Relaxed structures from a DFT study of Ta on In's site in InAs (F-43m)

They can include metastable forms and reference structures, such as a clean host or a free molecule. Learned potentials proposed many of the starting structures, and made any amorphous part.

A periodic cell (As27In26Ta, charge +2), relaxed in r2SCAN+rVV10:
54
Lattice="9.1235 0 -9.1235 0 9.1235 -9.1235 9.1235 9.1235 0" pbc="T T T"
As 10.516 10.535 -16.864
As 16.775 16.79 -16.777
As 13.679 13.681 -16.715
As 10.646 7.613 -13.67
As 7.615 10.633 -13.667
As 13.687 10.681 -13.684
As 10.655 13.681 -13.692
As 16.718 13.683 -13.679
As 13.685 16.724 -13.684
In 6.091 6.098 -12.154
In 9.13 9.12 -12.142
In 12.151 12.165 -12.145
As 13.69 13.683 -10.65
As 10.634 4.581 -10.639
As 7.602 7.606 -10.643
As 13.67 7.613 -10.645
As 4.581 10.635 -10.63
As 10.642 10.642 -10.643
As 7.615 13.67 -10.633
As 10.602 16.792 -10.588
As 16.842 10.551 -10.518
In 6.069 3.062 -9.074
In 3.065 6.074 -9.075
In 9.124 6.108 -9.124
In 6.102 9.12 -9.115
In 12.143 9.12 -9.127
In 9.123 12.142 -9.121
Ta 9.117 18.175 -9.13
As 7.61 4.581 -7.612
As 4.577 7.613 -7.598
As 10.641 7.604 -7.605
As 7.604 10.639 -7.604
As 13.662 10.632 -7.615
As 10.63 13.67 -7.614
In 6.064 0.056 -6.062
In 3.042 3.055 -6.078
In 9.08 3.063 -6.07
In 0.041 6.076 -6.058
In 6.075 6.079 -6.067
In 12.158 6.1 -6.089
In 3.053 9.111 -6.068
In 9.118 9.117 -6.1
In 6.103 12.165 -6.097
As 4.562 4.55 -4.562
As 7.603 7.609 -4.572
As 10.629 10.633 -4.582
In 3.063 0.06 -3.059
In 0.043 3.06 -3.051
In 3.056 6.079 -3.051
In 9.092 6.073 -3.057
In 6.074 9.108 -3.05
In 6.084 3.054 -3.04
In 3.054 3.065 -0.045
In 6.062 6.073 -0.04

A periodic cell (As27In26Ta, atomic moments summing to 1.3 μB), relaxed in r2SCAN+rVV10:
54
Lattice="9.1235 0 -9.1235 0 9.1235 -9.1235 9.1235 9.1235 0" pbc="T T T"
As 10.581 10.585 -16.791
As 16.77 16.764 -16.773
As 13.679 13.678 -16.724
In 9.125 6.09 -15.203
In 12.167 9.139 -15.203
As 10.649 7.608 -13.683
As 7.6 10.644 -13.684
As 13.687 10.67 -13.682
As 10.647 13.677 -13.692
As 16.727 13.683 -13.679
As 13.684 16.733 -13.685
In 6.082 6.088 -12.163
In 9.123 9.126 -12.165
In 15.208 9.133 -12.162
In 12.158 12.171 -12.152
As 10.645 4.566 -10.646
As 7.604 7.604 -10.643
As 13.682 7.606 -10.646
As 4.565 10.645 -10.646
As 10.64 10.641 -10.641
As 16.787 10.589 -10.581
As 7.604 13.682 -10.644
As 13.689 13.683 -10.641
As 10.598 16.764 -10.598
In 6.089 3.035 -9.117
In 3.043 6.091 -9.117
In 9.123 6.084 -9.123
In 15.205 6.083 -9.124
In 6.084 9.127 -9.123
In 12.164 9.125 -9.121
In 9.126 12.169 -9.12
Ta 9.12 18.211 -9.126
As 7.6 4.566 -7.601
As 4.566 7.609 -7.596
As 10.642 7.602 -7.604
As 7.606 10.641 -7.605
As 13.68 10.644 -7.601
As 10.644 13.686 -7.601
In 6.088 0.003 -6.09
In 3.042 3.049 -6.08
In 9.119 3.035 -6.09
In 6.082 6.086 -6.077
In 12.166 6.087 -6.081
In 9.126 9.126 -6.08
In 6.094 12.172 -6.088
As 4.561 4.562 -4.561
As 7.602 7.605 -4.563
As 10.645 10.645 -4.563
In 3.035 0.004 -3.032
In 0.004 3.037 -3.032
In 6.083 3.047 -3.041
In 3.044 6.087 -3.042
In 9.127 6.082 -3.043
In 3.033 3.036 -0.005

A periodic cell (As27In26Ta, charge -2, atomic moments summing to 1.3 μB), relaxed in r2SCAN+rVV10:
54
Lattice="9.1235 0 -9.1235 0 9.1235 -9.1235 9.1235 9.1235 0" pbc="T T T"
In 12.193 12.183 -18.231
As 16.96 16.752 -16.979
As 10.629 10.654 -16.728
As 13.685 13.717 -16.698
In 15.346 18.078 -15.344
In 9.146 12.196 -15.16
In 15.2 12.163 -15.206
In 12.225 15.267 -15.146
As 10.63 7.59 -13.705
As 7.583 10.623 -13.743
As 13.687 10.634 -13.685
As 10.681 13.726 -13.669
As 16.699 13.724 -13.702
As 13.692 16.875 -13.673
In 12.167 6.101 -12.161
In 9.109 9.14 -12.192
In 6.05 12.095 -12.191
In 12.173 12.163 -12.166
In 18.225 12.195 -12.195
In 15.157 15.259 -12.214
In 9.127 15.189 -12.113
In 12.005 18.076 -12.031
As 7.598 7.605 -10.652
As 4.494 10.615 -10.669
As 7.564 13.623 -10.675
As 13.683 13.717 -10.662
As 10.646 4.567 -10.646
As 13.705 7.594 -10.629
As 10.648 10.626 -10.648
As 16.758 10.64 -10.623
As 10.387 16.749 -10.399
Ta 9.132 0.152 -9.11
In 9.132 6.101 -9.116
In 6.052 9.137 -9.145
In 12.196 9.143 -9.105
In 9.119 12.162 -9.127
In 15.189 12.182 -9.137
In 6.125 15.185 -9.112
In 12.11 15.193 -9.136
As 7.608 4.567 -7.598
As 4.543 7.587 -7.621
As 10.659 7.613 -7.587
As 7.595 10.624 -7.605
As 13.746 10.628 -7.581
As 10.667 13.628 -7.579
In 6.087 6.098 -6.083
In 3.039 9.122 -6.089
In 9.139 9.145 -6.054
In 12.191 12.109 -6.058
In 9.114 15.202 -6.14
As 4.561 4.56 -4.562
As 7.618 7.593 -4.544
As 10.659 10.635 -4.506
In 6.096 9.127 -3.03

A periodic cell (As27In26Ta, charge -4), relaxed in r2SCAN+rVV10:
54
Lattice="9.1235 0 -9.1235 0 9.1235 -9.1235 9.1235 9.1235 0" pbc="T T T"
In 15.461 15.299 -17.655
As 17.495 17.167 -17.506
As 10.658 10.734 -16.663
As 13.6 13.598 -16.627
In 15.571 17.769 -15.62
In 17.708 15.261 -15.513
In 12.022 9.025 -15.156
In 15.105 12.088 -15.104
In 12.169 15.18 -15.111
As 10.42 7.409 -13.828
As 7.491 10.535 -13.837
As 13.786 16.786 -13.788
As 13.62 10.485 -13.626
As 16.643 13.611 -13.623
As 10.612 13.691 -13.596
In 9.078 9.094 -12.29
In 12.152 6.252 -12.157
In 6.195 12.197 -12.21
In 15.119 15.178 -12.179
In 12.243 18.169 -12.237
In 12.126 12.075 -12.141
In 15.152 9.034 -12.017
In 9.111 15.231 -12.04
As 10.654 4.595 -10.662
As 7.559 7.596 -10.665
As 4.584 10.689 -10.713
As 10.602 10.527 -10.639
As 16.676 10.72 -10.644
As 13.602 13.68 -10.631
As 10.655 16.876 -10.63
As 7.534 13.752 -10.545
As 13.806 7.422 -10.428
In 9.148 12.194 -9.156
In 6.019 3.093 -9.068
In 9.133 6.122 -9.128
In 12.259 9.111 -9.105
In 6.064 9.175 -9.14
In 12.078 15.225 -9.108
As 7.59 4.618 -7.578
As 4.526 7.631 -7.612
As 10.664 7.605 -7.563
As 7.586 10.673 -7.584
As 10.588 13.722 -7.556
As 13.815 10.56 -7.533
In 3.11 3.069 -6.161
In 9.142 9.172 -6.059
In 9.061 3.073 -5.995
In 6.055 6.14 -6.035
As 10.714 10.686 -4.579
As 4.544 4.598 -4.525
As 7.621 7.637 -4.507
In 9.134 12.178 -3.068
Ta 0.396 0.567 -0.376
In 3.065 3.058 -0.023

A periodic cell (As27In26Ta, charge -4, atomic moments summing to 1.2 μB), relaxed in r2SCAN+rVV10:
54
Lattice="9.1235 0 -9.1235 0 9.1235 -9.1235 9.1235 9.1235 0" pbc="T T T"
In 12.205 12.205 -18.214
As 17.065 16.779 -17.041
As 10.683 10.667 -16.695
As 13.698 13.765 -16.705
In 15.385 18.017 -15.402
In 9.153 12.194 -15.175
In 15.19 12.198 -15.213
In 12.227 15.3 -15.148
As 7.583 10.612 -13.775
As 10.643 7.583 -13.698
As 13.688 10.666 -13.705
As 10.681 13.746 -13.689
As 16.704 13.745 -13.707
As 13.691 16.921 -13.676
In 9.109 9.145 -12.213
In 6.06 12.079 -12.203
In 12.172 12.182 -12.195
In 18.212 12.196 -12.194
In 15.146 15.275 -12.23
In 12.174 6.093 -12.148
In 9.142 15.217 -12.121
In 11.976 18.056 -12.006
As 7.594 7.624 -10.661
As 4.483 10.627 -10.669
As 10.646 10.648 -10.671
As 7.571 13.634 -10.696
As 13.69 13.717 -10.677
As 10.642 4.564 -10.637
As 13.715 7.609 -10.632
As 16.762 10.604 -10.649
As 10.355 16.774 -10.352
In 15.205 12.163 -9.175
In 12.113 15.194 -9.15
Ta 9.172 0.245 -9.109
In 9.129 6.116 -9.125
In 6.044 9.151 -9.148
In 12.196 9.166 -9.128
In 9.124 12.185 -9.14
In 6.16 15.225 -9.116
As 7.616 4.553 -7.622
As 4.553 7.581 -7.629
As 10.657 7.644 -7.599
As 13.774 10.615 -7.598
As 7.588 10.656 -7.614
As 10.699 13.609 -7.574
In 9.136 15.202 -6.154
In 6.098 6.086 -6.1
In 3.058 9.11 -6.08
In 9.127 9.168 -6.063
In 12.219 12.079 -6.054
As 4.573 4.558 -4.562
As 7.621 7.6 -4.558
As 10.656 10.634 -4.5
In 6.08 9.143 -3.064

A periodic cell (As27In26Ta, charge -3, atomic moments summing to 0.6 μB), relaxed in r2SCAN+rVV10:
54
Lattice="9.1235 0 -9.1235 0 9.1235 -9.1235 9.1235 9.1235 0" pbc="T T T"
In 12.209 12.187 -18.222
As 17.021 16.756 -17.029
As 10.648 10.656 -16.719
As 13.698 13.723 -16.692
In 15.38 18.028 -15.379
In 9.151 12.188 -15.159
In 15.189 12.154 -15.196
In 12.232 15.267 -15.139
As 7.582 10.607 -13.759
As 10.621 7.575 -13.709
As 13.683 10.613 -13.689
As 10.689 13.719 -13.673
As 16.693 13.721 -13.7
As 13.694 16.895 -13.678
In 12.17 6.102 -12.159
In 9.112 9.142 -12.196
In 6.053 12.08 -12.199
In 12.181 12.155 -12.177
In 18.223 12.19 -12.199
In 15.147 15.259 -12.222
In 9.138 15.186 -12.118
In 11.986 18.05 -12.017
As 7.596 7.604 -10.655
As 4.488 10.61 -10.674
As 7.568 13.614 -10.686
As 13.688 13.708 -10.668
As 10.649 4.561 -10.645
As 13.715 7.588 -10.624
As 10.653 10.622 -10.648
As 16.771 10.624 -10.626
As 10.357 16.759 -10.377
In 15.194 12.167 -9.152
In 12.103 15.189 -9.155
Ta 9.153 0.194 -9.111
In 9.133 6.099 -9.117
In 6.05 9.141 -9.142
In 12.203 9.143 -9.104
In 9.123 12.162 -9.129
In 6.142 15.188 -9.11
As 7.609 4.556 -7.603
As 4.538 7.575 -7.631
As 10.661 7.61 -7.586
As 7.595 10.625 -7.603
As 13.767 10.614 -7.582
As 10.683 13.617 -7.578
In 9.108 15.188 -6.152
In 6.089 6.097 -6.087
In 3.036 9.104 -6.088
In 9.14 9.146 -6.051
In 12.205 12.091 -6.062
As 4.564 4.555 -4.563
As 7.624 7.585 -4.545
As 10.665 10.631 -4.502
In 6.1 9.124 -3.032

A periodic cell (As27In26Ta, charge -1, atomic moments summing to 1.9 μB), relaxed in r2SCAN+rVV10:
54
Lattice="9.1235 0 -9.1235 0 9.1235 -9.1235 9.1235 9.1235 0" pbc="T T T"
In 12.166 12.158 -18.231
In 15.222 15.217 -18.233
As 10.611 10.591 -16.756
As 16.815 16.793 -16.825
As 13.684 13.686 -16.722
In 12.169 9.128 -15.199
In 9.139 12.159 -15.2
In 15.201 12.167 -15.202
In 12.174 15.206 -15.197
In 18.228 15.224 -15.224
In 15.237 18.221 -15.238
As 10.641 7.597 -13.688
As 7.597 10.64 -13.692
As 13.684 10.649 -13.686
As 10.652 13.686 -13.685
As 16.722 13.688 -13.685
As 13.684 16.747 -13.685
In 12.163 6.086 -12.159
In 9.124 9.127 -12.169
In 15.204 9.13 -12.167
In 6.083 12.163 -12.163
In 12.169 12.167 -12.167
In 18.229 12.154 -12.162
In 9.14 15.216 -12.15
In 15.196 15.207 -12.171
In 12.131 18.221 -12.133
As 10.644 4.55 -10.646
As 7.602 7.599 -10.644
As 13.69 7.599 -10.643
As 4.554 10.64 -10.648
As 10.642 10.643 -10.642
As 16.77 10.576 -10.602
As 7.599 13.685 -10.649
As 13.684 13.688 -10.642
As 10.546 16.792 -10.555
Ta 9.131 0.043 -9.117
In 9.124 6.076 -9.122
In 6.079 9.128 -9.121
In 12.171 9.126 -9.122
In 9.126 12.178 -9.12
In 15.21 12.152 -9.139
In 12.144 15.225 -9.138
As 7.601 4.549 -7.601
As 4.558 7.598 -7.603
As 10.643 7.6 -7.602
As 7.605 10.643 -7.604
As 13.691 10.642 -7.599
As 10.65 13.689 -7.595
In 3.044 3.042 -6.079
In 6.088 6.087 -6.083
In 9.125 9.127 -6.074
As 4.563 4.562 -4.561
As 7.605 7.598 -4.556
As 10.648 10.644 -4.554

A periodic cell (As27In26Ta, charge +1, atomic moments summing to 0.7 μB), relaxed in r2SCAN+rVV10:
54
Lattice="9.1235 0 -9.1235 0 9.1235 -9.1235 9.1235 9.1235 0" pbc="T T T"
As 10.565 10.552 -16.813
As 16.749 16.773 -16.783
As 13.669 13.675 -16.723
As 10.646 7.609 -13.673
As 7.612 10.64 -13.675
As 13.682 10.676 -13.686
As 10.655 13.684 -13.684
As 16.718 13.684 -13.684
As 13.686 16.731 -13.685
In 6.085 6.093 -12.159
In 9.127 9.125 -12.149
In 12.159 12.169 -12.145
As 10.639 4.574 -10.641
As 7.603 7.604 -10.644
As 13.672 7.609 -10.647
As 4.577 10.646 -10.644
As 10.643 10.644 -10.639
As 16.797 10.559 -10.568
As 7.61 13.681 -10.639
As 13.699 13.678 -10.643
As 10.628 16.779 -10.582
In 6.087 3.041 -9.095
In 3.063 6.073 -9.094
In 9.124 6.1 -9.123
In 6.092 9.125 -9.123
In 12.157 9.125 -9.121
In 9.123 12.157 -9.121
Ta 9.116 18.197 -9.127
As 7.607 4.573 -7.607
As 4.576 7.609 -7.596
As 10.643 7.604 -7.603
As 7.603 10.643 -7.605
As 13.671 10.645 -7.603
As 10.635 13.68 -7.606
In 6.076 0.031 -6.075
In 3.035 3.054 -6.075
In 9.096 3.056 -6.073
In 0.025 6.084 -6.069
In 6.08 6.08 -6.074
In 12.164 6.095 -6.085
In 3.05 9.117 -6.071
In 9.12 9.123 -6.093
In 6.091 12.168 -6.096
As 4.561 4.558 -4.561
As 7.602 7.607 -4.569
As 10.635 10.638 -4.572
In 6.07 9.117 -3.055
In 3.052 0.032 -3.047
In 0.031 3.054 -3.047
In 6.091 3.054 -3.045
In 3.048 6.081 -3.045
In 9.106 6.085 -3.045
In 3.037 3.042 -0.027
In 6.061 6.07 -0.022

A periodic cell (As64In63Ta, charge +2), relaxed in r2SCAN+rVV10:
128
Lattice="-12.1647 0 12.1647 0 12.1647 12.1647 -12.1647 12.1647 0" pbc="T T T"
In -3.061 3.062 0.045
In -6.08 6.082 0.01
In -9.104 9.107 0.04
In -3.058 0.04 3.057
In -6.093 3.053 3.051
In -0.045 3.062 3.06
In -9.115 6.076 3.05
In -3.052 6.094 3.052
In -12.126 9.107 3.062
In -6.074 9.116 3.053
In -9.102 12.125 3.063
As -4.562 4.563 4.562
As -7.602 7.602 4.563
As -10.651 10.652 4.581
As -13.682 13.681 4.579
In -6.082 0.011 6.082
In -9.115 3.053 6.073
In -3.05 3.052 6.092
In -12.157 6.082 6.085
In -6.082 6.082 6.083
In -0.009 6.082 6.08
In -15.202 9.132 6.093
In -9.113 9.117 6.09
In -3.052 9.116 6.075
In -12.164 12.169 6.113
In -6.082 12.16 6.083
In -9.128 15.207 6.094
As -7.603 4.563 7.603
As -10.649 7.608 7.605
As -4.562 7.602 7.602
As -13.687 10.646 7.611
As -7.605 10.652 7.605
As -16.723 13.683 7.606
As -10.641 13.691 7.612
As -13.68 16.725 7.606
In -9.107 0.04 9.108
In -12.12 3.062 9.104
In -6.072 3.053 9.114
In -15.203 6.097 9.128
In -9.113 6.094 9.112
In -3.05 6.075 9.115
In -18.238 9.132 9.128
In -12.162 9.132 9.128
In -6.091 9.116 9.112
In -0.038 9.106 9.105
In -3.063 12.123 9.102
In -15.201 12.171 9.13
In -9.129 12.164 9.129
In -12.168 15.203 9.13
In -6.094 15.207 9.128
In -9.127 18.242 9.129
As -10.65 4.585 10.65
As -13.688 7.615 10.642
As -7.606 7.608 10.648
As -16.718 10.646 10.643
As -10.646 10.648 10.646
As -19.75 13.681 10.648
As -13.683 13.685 10.647
As -7.612 13.691 10.641
As -16.723 16.726 10.649
As -10.642 16.722 10.643
As -13.68 19.752 10.649
As -4.582 10.65 10.65
In -9.105 3.062 12.12
In -3.06 9.107 12.126
Ta -12.166 0.008 12.165
In -12.166 6.117 12.165
In -6.085 6.083 12.156
In -15.202 9.132 12.169
In -9.129 9.131 12.162
In -18.217 12.169 12.166
In -12.165 12.166 12.165
In -6.113 12.168 12.164
In -15.2 15.203 12.162
In -9.13 15.203 12.168
In -12.165 18.222 12.165
As -22.89 13.604 13.605
As -13.602 22.89 13.603
As -13.68 4.585 13.68
As -16.724 7.608 13.682
As -10.642 7.615 13.687
As -13.683 10.648 13.684
As -7.611 10.645 13.687
As -19.748 10.651 13.68
As -16.718 13.691 13.689
As -10.646 13.684 13.683
As -4.581 13.681 13.682
As -19.778 16.72 13.693
As -13.687 16.722 13.687
As -7.606 16.726 13.681
As -16.722 19.776 13.692
As -10.649 19.753 13.681
In -9.128 6.096 15.202
In -12.168 9.132 15.202
In -6.092 9.132 15.202
In -15.201 12.164 15.201
In -9.129 12.17 15.201
In -18.236 15.208 15.202
In -12.162 15.203 15.2
In -15.202 18.242 15.201
As -13.681 7.608 16.724
As -10.643 10.645 16.719
As -16.724 10.652 16.725
As -19.774 13.699 16.72
As -13.688 13.691 16.718
As -7.606 13.682 16.724
As -22.8 16.72 16.716
As -16.728 16.733 16.728
As -10.649 16.726 16.724
As -19.767 19.77 16.727
As -13.694 19.775 16.724
As -16.72 22.805 16.719
In -9.127 9.131 18.238
In -12.166 12.168 18.218
In -15.203 15.207 18.236
In -18.248 18.253 18.247
As -13.678 10.65 19.749
As -16.719 13.699 19.775
As -10.648 13.68 19.75
As -19.766 16.733 19.766
As -13.695 16.72 19.778
As -22.801 19.775 19.771
As -16.727 19.77 19.767
As -19.774 22.805 19.774
As -16.716 16.72 22.801
As -19.771 19.775 22.803
As -13.605 13.604 22.889
As -22.894 22.892 22.894

A periodic cell (As64In63Ta, atomic moments summing to 1.3 μB), relaxed in r2SCAN+rVV10:
128
Lattice="-12.1647 0 12.1647 0 12.1647 12.1647 -12.1647 12.1647 0" pbc="T T T"
In -3.029 3.026 0.001
In -6.079 6.08 0.002
In -6.08 3.041 3.041
In -0.002 3.025 3.025
In -9.124 6.086 3.041
In -3.041 6.081 3.041
In -6.086 9.127 3.041
As -4.561 4.562 4.562
As -7.603 7.603 4.562
As -10.645 10.646 4.559
As -13.686 13.682 4.559
In -6.083 0.002 6.082
In -9.125 3.041 6.086
In -3.04 3.04 6.078
In -12.163 6.08 6.086
In -6.082 6.082 6.082
In -0.001 6.079 6.077
In -15.204 9.126 6.083
In -9.125 9.127 6.078
In -3.04 9.126 6.086
In -12.165 12.165 6.08
In -6.083 12.165 6.082
In -9.127 15.207 6.084
As -7.603 4.562 7.603
As -10.641 7.604 7.603
As -4.562 7.603 7.603
As -13.684 10.646 7.604
As -7.604 10.643 7.603
As -16.727 13.687 7.602
As -10.646 13.684 7.603
As -13.687 16.726 7.602
In -12.166 3.027 9.137
In -6.086 3.04 9.124
In -15.205 6.084 9.125
In -9.125 6.081 9.124
In -3.041 6.084 9.123
In -18.246 9.127 9.126
In -12.164 9.124 9.123
In -6.08 9.126 9.124
In -15.207 12.166 9.122
In -9.123 12.165 9.123
In -3.032 12.167 9.133
In -12.166 15.207 9.123
In -6.083 15.205 9.126
In -9.127 18.248 9.127
In -12.161 21.294 9.131
As -10.645 4.562 10.644
As -13.684 7.604 10.645
As -7.603 7.603 10.642
As -16.725 10.646 10.646
As -10.644 10.644 10.644
As -4.56 10.644 10.644
As -19.769 13.683 10.644
As -13.686 13.686 10.644
As -7.604 13.684 10.646
As -16.727 16.726 10.642
As -10.646 16.726 10.647
As -13.686 19.768 10.643
In -9.14 3.025 12.163
In -12.165 6.081 12.165
In -6.087 6.079 12.163
In -21.296 9.133 12.162
In -15.206 9.123 12.165
In -9.123 9.123 12.164
In -18.249 12.165 12.165
In -12.165 12.165 12.165
In -6.08 12.164 12.164
In -15.206 15.207 12.164
In -9.123 15.207 12.165
In -12.165 18.252 12.165
In -15.198 21.295 12.167
Ta -12.164 24.319 12.165
As -22.87 13.621 13.624
As -13.63 22.86 13.627
As -13.686 4.562 13.685
As -16.727 7.604 13.688
As -10.646 7.604 13.684
As -19.769 10.646 13.685
As -13.685 10.644 13.686
As -7.604 10.646 13.683
As -16.726 13.685 13.684
As -10.643 13.686 13.686
As -4.562 13.683 13.685
As -19.779 16.716 13.682
As -13.682 16.727 13.683
As -7.603 16.726 13.687
As -16.726 19.768 13.682
As -10.644 19.769 13.686
In -9.126 6.082 15.204
In -12.165 9.123 15.206
In -6.084 9.125 15.203
In -21.297 12.171 15.197
In -15.206 12.165 15.206
In -9.123 12.165 15.207
In -3.03 12.161 15.193
In -18.246 15.207 15.203
In -12.164 15.207 15.207
In -15.202 18.248 15.202
In -12.169 21.296 15.198
As -13.688 7.604 16.727
As -16.726 10.643 16.727
As -10.646 10.646 16.726
As -19.773 13.689 16.721
As -13.684 13.684 16.726
As -7.603 13.687 16.727
As -22.812 16.716 16.715
As -16.725 16.729 16.725
As -10.642 16.726 16.727
As -19.768 19.768 16.725
As -13.683 19.769 16.726
As -16.724 22.811 16.722
In -9.126 9.125 18.245
In -15.204 15.206 18.246
In -18.247 18.248 18.247
In -12.165 12.164 18.25
As -13.684 10.643 19.77
As -16.721 13.686 19.773
As -10.645 13.683 19.77
As -19.769 16.729 19.769
As -13.684 16.718 19.776
As -22.812 19.768 19.768
As -16.727 19.769 19.768
As -19.772 22.811 19.771
In -21.301 24.325 21.301
As -16.718 16.717 22.811
As -19.768 19.769 22.811
As -13.626 13.622 22.869
As -22.866 22.86 22.865

A periodic cell (As64In63Ta, charge +1, atomic moments summing to 0.7 μB), relaxed in r2SCAN+rVV10:
128
Lattice="-12.1647 0 12.1647 0 12.1647 12.1647 -12.1647 12.1647 0" pbc="T T T"
In -3.046 3.046 0.021
In -6.077 6.079 0.009
In -9.106 9.114 0.02
In -3.043 0.019 3.04
In -0.023 3.044 3.043
In -9.122 6.081 3.048
In -3.043 6.086 3.049
In -12.142 9.124 3.042
In -9.12 12.148 3.042
In -6.087 3.048 3.05
In -6.075 9.119 3.051
As -4.561 4.563 4.564
As -7.602 7.602 4.563
As -10.649 10.653 4.568
As -13.68 13.679 4.567
In -6.082 0.008 6.082
In -9.122 3.045 6.083
In -3.042 3.045 6.082
In -12.16 6.083 6.081
In -6.082 6.084 6.083
In -0.004 6.083 6.084
In -15.204 9.128 6.084
In -9.123 9.12 6.081
In -3.041 9.121 6.084
In -12.163 12.167 6.099
In -6.082 12.158 6.083
In -9.124 15.205 6.085
As -7.602 4.563 7.601
As -10.647 7.606 7.602
As -4.561 7.603 7.603
As -13.687 10.643 7.606
As -7.608 10.645 7.601
As -16.722 13.686 7.602
As -10.64 13.69 7.607
As -13.683 16.724 7.603
In -9.119 0.018 9.124
In -12.141 3.043 9.121
In -6.076 3.048 9.115
In -15.205 6.086 9.129
In -9.122 6.086 9.115
In -3.042 6.081 9.117
In -18.24 9.124 9.126
In -12.163 9.127 9.126
In -6.088 9.119 9.114
In -0.02 9.125 9.125
In -3.044 12.146 9.122
In -15.204 12.168 9.126
In -9.124 12.165 9.127
In -12.165 15.207 9.127
In -6.087 15.209 9.127
In -9.122 18.246 9.128
As -10.647 4.572 10.646
As -13.687 7.607 10.644
As -7.607 7.604 10.642
As -16.723 10.644 10.643
As -10.644 10.646 10.644
As -4.576 10.647 10.642
As -19.756 13.686 10.643
As -13.684 13.687 10.644
As -7.605 13.689 10.643
As -16.723 16.726 10.642
As -10.641 16.726 10.643
As -13.683 19.761 10.647
In -9.118 3.046 12.144
In -3.057 9.114 12.145
In -12.164 6.097 12.165
In -6.086 6.08 12.156
In -15.204 9.127 12.167
In -9.124 9.127 12.163
In -18.235 12.167 12.165
In -12.164 12.166 12.165
In -6.094 12.167 12.165
Ta -0.003 12.159 12.164
In -15.204 15.207 12.163
In -9.125 15.207 12.167
In -12.164 18.237 12.165
As -22.869 13.619 13.599
As -13.634 22.866 13.6
As -13.681 4.572 13.684
As -16.722 7.604 13.687
As -10.642 7.607 13.685
As -19.753 10.647 13.687
As -13.684 10.645 13.685
As -7.606 10.644 13.687
As -16.723 13.689 13.686
As -10.644 13.687 13.685
As -4.573 13.685 13.686
As -19.771 16.723 13.684
As -13.687 16.726 13.687
As -7.605 16.726 13.688
As -16.729 19.768 13.686
As -10.645 19.761 13.683
In -9.124 6.086 15.2
In -12.165 9.126 15.204
In -6.089 9.124 15.204
In -15.204 12.165 15.204
In -9.125 12.168 15.204
In -18.242 15.209 15.203
In -12.164 15.206 15.204
In -15.208 18.245 15.202
As -13.682 7.606 16.727
As -16.72 10.646 16.728
As -10.641 10.643 16.723
As -19.771 13.688 16.72
As -13.688 13.689 16.723
As -7.607 13.686 16.727
As -22.807 16.72 16.717
As -16.727 16.728 16.729
As -10.645 16.724 16.727
As -19.77 19.767 16.727
As -13.689 19.776 16.716
As -16.721 22.808 16.717
In -9.125 9.128 18.246
In -12.165 12.166 18.231
In -15.205 15.205 18.244
In -18.247 18.25 18.247
As -13.678 10.65 19.762
As -16.722 13.689 19.776
As -10.648 13.677 19.762
As -19.767 16.729 19.765
As -13.688 16.719 19.777
As -22.805 19.777 19.779
As -16.723 19.767 19.766
As -19.77 22.807 19.775
As -16.721 16.722 22.81
As -19.763 19.767 22.809
As -13.626 13.621 22.894
As -22.86 22.87 22.898

A periodic cell (As27In26Ta, charge +1, net moment 1 μB), relaxed in HSE06:
54
Lattice="9.1235 0 -9.1235 0 9.1235 -9.1235 9.1235 9.1235 0" pbc="T T T"
As 10.565 10.552 -16.813
As 16.749 16.773 -16.783
As 13.669 13.675 -16.723
As 10.646 7.609 -13.673
As 7.612 10.64 -13.675
As 13.682 10.676 -13.686
As 10.655 13.684 -13.684
As 16.718 13.684 -13.684
As 13.686 16.731 -13.685
In 6.085 6.093 -12.159
In 9.127 9.125 -12.149
In 12.159 12.169 -12.145
As 10.639 4.574 -10.641
As 7.603 7.604 -10.644
As 13.672 7.609 -10.647
As 4.577 10.646 -10.644
As 10.643 10.644 -10.639
As 16.797 10.559 -10.568
As 7.61 13.681 -10.639
As 13.699 13.678 -10.643
As 10.628 16.779 -10.582
In 6.087 3.041 -9.095
In 3.063 6.073 -9.094
In 9.124 6.1 -9.123
In 6.092 9.125 -9.123
In 12.157 9.125 -9.121
In 9.123 12.157 -9.121
Ta 9.116 18.197 -9.127
As 7.607 4.573 -7.607
As 4.576 7.609 -7.596
As 10.643 7.604 -7.603
As 7.603 10.643 -7.605
As 13.671 10.645 -7.603
As 10.635 13.68 -7.606
In 6.076 0.031 -6.075
In 3.035 3.054 -6.075
In 9.096 3.056 -6.073
In 0.025 6.084 -6.069
In 6.08 6.08 -6.074
In 12.164 6.095 -6.085
In 3.05 9.117 -6.071
In 9.12 9.123 -6.093
In 6.091 12.168 -6.096
As 4.561 4.558 -4.561
As 7.602 7.607 -4.569
As 10.635 10.638 -4.572
In 6.07 9.117 -3.055
In 3.052 0.032 -3.047
In 0.031 3.054 -3.047
In 6.091 3.054 -3.045
In 3.048 6.081 -3.045
In 9.106 6.085 -3.045
In 3.037 3.042 -0.027
In 6.061 6.07 -0.022
